Trigonal Pb3S2Se from first principles

The starting structure is that of PbS (Fm-3m), with 1/3 of the S replaced by Se in one ordered arrangement.

How was it computed?
Structure relaxed by PBEsol in our DFT code. Relaxed separately: the machine-learned potential MACE-MPA-0.

Computing times, on virtual CPUs of a shared Intel Xeon (Granite Rapids) server
Method | k-points | One run
PBEsol (our DFT code) | 7×7×3 | 30 s on 1 CPU
revTPSS (VASP) | 7×7×3 | not given
MACE-MPA-0 | n/a | under 1 s on 1 CPU
One run is the wall time to compute the 6-atom cell from scratch, at fixed geometry with those k-points, plus any analysis of its bands, orbitals and charges, which differs between methods.

The formation energy's elemental references include the S8 molecule.

Where are the atoms?
{"space_group": "P-3m1 (No. 164)", "abc_angstrom": [4.22, 4.22, 10.334], "angles": [90, 90, 120], "sites": [["S", "2d", 0.3333, 0.6667, 0.3375], ["Se", "1a", 0, 0, 0], ["Pb", "2d", 0.6667, 0.3333, 0.1753], ["Pb", "1b", 0, 0, 0.5]]}

What does the calculation predict?
Formation energy (eV/atom): PBEsol gives −0.554, MACE-MPA-0 gives −0.552
Bulk modulus (GPa): PBEsol gives 58, MACE-MPA-0 gives 47
Shear modulus (GPa): PBEsol gives 32, MACE-MPA-0 gives 24

What is known of its stability?
The polar vibrations of monochalcogenides of Ge, Sn or Pb are sensitive to the pseudopotential, the basis and, with a narrow gap or none, the k-mesh. Under one functional, two programs can differ on them by tens of cm⁻¹, and even on whether the cell is stable, so a difference between methods needn't come from the functional. At 0 K, PBEsol finds no imaginary vibration at the zone centre.